Relaxed structures: PbSnO2

In a sheet of PbSnO2, every Pb atom was replaced by Ca, Zn, Ge or Cd. Each began in the structure of PbSnO2, and the atoms and the in-plane lattice relaxed within its symmetry.

A sheet of PbSnO2, relaxed in PBE (VASP):
8
Lattice="4.1706 0 0 0 7.4269 0 0 0 15.4294" pbc="T T F"
Pb 3.128 0.947 6.484
Sn 3.128 4.619 6.576
O 1.043 1.002 7.624
O 1.043 4.572 7.554
O 3.128 6.425 7.805
O 3.128 2.855 7.876
Sn 1.043 2.808 8.853
Pb 1.043 6.48 8.946

A sheet of CaSnO2, relaxed in PBE (VASP):
8
Lattice="4.4181 0 0 0 7.3297 0 0 0 15.3614" pbc="T T F"
Sn 3.314 4.592 6.659
Ca 3.314 0.947 6.837
O 1.105 1.025 7.378
O 1.105 4.43 7.413
O 3.314 2.9 7.948
O 3.314 6.304 7.983
Ca 1.105 6.383 8.524
Sn 1.105 2.738 8.702

A sheet of ZnSnO2, relaxed in PBE (VASP):
8
Lattice="3.8708 0 0 0 7.6988 0 0 0 15.2221" pbc="T T F"
Sn 2.903 4.62 6.273
O 2.903 6.775 6.986
O 0.968 4.767 7.439
Zn 2.903 0.985 7.524
Zn 0.968 6.714 7.698
O 2.903 2.932 7.783
O 0.968 0.924 8.236
Sn 0.968 3.079 8.949

A sheet of GeSnO2, unstable to distortion according to a learned potential, relaxed in PBE (VASP):
8
Lattice="4.1765 0 0 0 6.6103 0 0 0 15.2167" pbc="T T F"
Sn 3.132 4.151 6.404
Ge 3.132 0.801 6.616
O 1.044 0.752 7.382
O 1.044 4.206 7.411
O 3.132 2.404 7.806
O 3.132 5.858 7.835
Ge 1.044 5.809 8.601
Sn 1.044 2.459 8.812

A sheet of CdSnO2, relaxed in PBE (VASP):
8
Lattice="4.4168 0 0 0 7.6391 0 0 0 15.3346" pbc="T T F"
Sn 3.313 4.547 6.448
Cd 3.313 1.061 7.306
O 1.104 4.515 7.261
O 3.313 6.472 7.507
O 1.104 1.167 7.828
Cd 1.104 6.578 8.028
O 3.313 3.124 8.074
Sn 1.104 3.092 8.887

A sheet of CdSnO2, held on the lattice of PbSnO2, relaxed in PBE (VASP):
8
Lattice="4.1707 0 0 0 7.4264 0 0 0 15.4294" pbc="T T F"
Cd 3.128 0.795 6.714
Sn 3.128 4.769 6.789
O 1.043 1.024 7.113
O 1.043 4.553 7.636
O 3.128 2.873 7.793
O 3.128 6.402 8.316
Sn 1.043 2.657 8.641
Cd 1.043 6.631 8.715
